Relaxed structures: Sc3BSn

A uniaxial stress strained Sc3BSn along [111]. Positive strain is tensile. The atoms and the rest of the lattice relaxed, so that the only stress is the imposed one.

Sc3BSn (Pm-3m), -2% uniaxial strain along [111], relaxed in PBEsol (Quantum ESPRESSO):
{"group": "R-3m", "cell": {"a": 6.535, "c": 7.808}, "sites": [["B", "3b", 0, 0, 0.5], ["Sc", "9e", 0, 0.5, 0], ["Sn", "3a", 0, 0, 0]]}

Sc3BSn (Pm-3m), -2% uniaxial strain along [111], relaxed in PBE (VASP):
{"group": "R-3m", "cell": {"a": 6.615, "c": 7.906}, "sites": [["B", "3b", 0, 0, 0.5], ["Sc", "9e", 0, 0.5, 0], ["Sn", "3a", 0, 0, 0]]}

Sc3BSn (Pm-3m), -2% uniaxial strain along [111], relaxed in LDA (CP2K):
{"group": "R-3m", "cell": {"a": 6.463, "c": 7.723}, "sites": [["B", "3b", 0, 0, 0.5], ["Sc", "9e", 0, 0.5, 0], ["Sn", "3a", 0, 0, 0]]}

Sc3BSn (Pm-3m), -1% uniaxial strain along [111], relaxed in PBEsol (Quantum ESPRESSO):
{"group": "R-3m", "cell": {"a": 6.52, "c": 7.887}, "sites": [["B", "3b", 0, 0, 0.5], ["Sc", "9e", 0, 0.5, 0], ["Sn", "3a", 0, 0, 0]]}

Sc3BSn (Pm-3m), -1% uniaxial strain along [111], relaxed in PBE (VASP):
{"group": "R-3m", "cell": {"a": 6.601, "c": 7.986}, "sites": [["B", "3b", 0, 0, 0.5], ["Sc", "9e", 0, 0.5, 0], ["Sn", "3a", 0, 0, 0]]}

Sc3BSn (Pm-3m), -1% uniaxial strain along [111], relaxed in LDA (CP2K):
{"group": "R-3m", "cell": {"a": 6.449, "c": 7.802}, "sites": [["B", "3b", 0, 0, 0.5], ["Sc", "9e", 0, 0.5, 0], ["Sn", "3a", 0, 0, 0]]}

Sc3BSn (Pm-3m), +1% uniaxial strain along [111], relaxed in PBEsol (Quantum ESPRESSO):
{"group": "R-3m", "cell": {"a": 6.491, "c": 8.047}, "sites": [["B", "3b", 0, 0, 0.5], ["Sc", "9e", 0, 0.5, 0], ["Sn", "3a", 0, 0, 0]]}

Sc3BSn (Pm-3m), +1% uniaxial strain along [111], relaxed in PBE (VASP):
{"group": "R-3m", "cell": {"a": 6.573, "c": 8.148}, "sites": [["B", "3b", 0, 0, 0.5], ["Sc", "9e", 0, 0.5, 0], ["Sn", "3a", 0, 0, 0]]}

Sc3BSn (Pm-3m), +1% uniaxial strain along [111], relaxed in LDA (CP2K):
{"group": "R-3m", "cell": {"a": 6.421, "c": 7.96}, "sites": [["B", "3b", 0, 0, 0.5], ["Sc", "9e", 0, 0.5, 0], ["Sn", "3a", 0, 0, 0]]}

Sc3BSn (Pm-3m), +2% uniaxial strain along [111], relaxed in PBEsol (Quantum ESPRESSO):
{"group": "R-3m", "cell": {"a": 6.479, "c": 8.127}, "sites": [["B", "3b", 0, 0, 0.5], ["Sc", "9e", 0, 0.5, 0], ["Sn", "3a", 0, 0, 0]]}

Sc3BSn (Pm-3m), +2% uniaxial strain along [111], relaxed in PBE (VASP):
{"group": "R-3m", "cell": {"a": 6.56, "c": 8.228}, "sites": [["B", "3b", 0, 0, 0.5], ["Sc", "9e", 0, 0.5, 0], ["Sn", "3a", 0, 0, 0]]}

Sc3BSn (Pm-3m), +2% uniaxial strain along [111], relaxed in r2SCAN (VASP):
{"group": "R-3m", "cell": {"a": 6.555, "c": 8.22}, "sites": [["B", "3b", 0, 0, 0.5], ["Sc", "9e", 0, 0.5, 0], ["Sn", "3a", 0, 0, 0]]}

Sc3BSn (Pm-3m), +2% uniaxial strain along [111], relaxed in LDA (CP2K):
{"group": "R-3m", "cell": {"a": 6.408, "c": 8.038}, "sites": [["B", "3b", 0, 0, 0.5], ["Sc", "9e", 0, 0.5, 0], ["Sn", "3a", 0, 0, 0]]}

Sc3BSn (Pm-3m), +2% uniaxial strain along [111], other dimensions held, relaxed in PBEsol (Quantum ESPRESSO):
{"group": "R-3m", "cell": {"a": 6.505, "c": 8.127}, "sites": [["B", "3b", 0, 0, 0.5], ["Sc", "9e", 0, 0.5, 0], ["Sn", "3a", 0, 0, 0]]}

Sc3BSn (Pm-3m), +2% uniaxial strain along [111], other dimensions held, relaxed in PBE (VASP):
{"group": "R-3m", "cell": {"a": 6.587, "c": 8.228}, "sites": [["B", "3b", 0, 0, 0.5], ["Sc", "9e", 0, 0.5, 0], ["Sn", "3a", 0, 0, 0]]}

Sc3BSn (Pm-3m), +2% uniaxial strain along [111], other dimensions held, relaxed in LDA (CP2K):
{"group": "R-3m", "cell": {"a": 6.435, "c": 8.038}, "sites": [["B", "3b", 0, 0, 0.5], ["Sc", "9e", 0, 0.5, 0], ["Sn", "3a", 0, 0, 0]]}
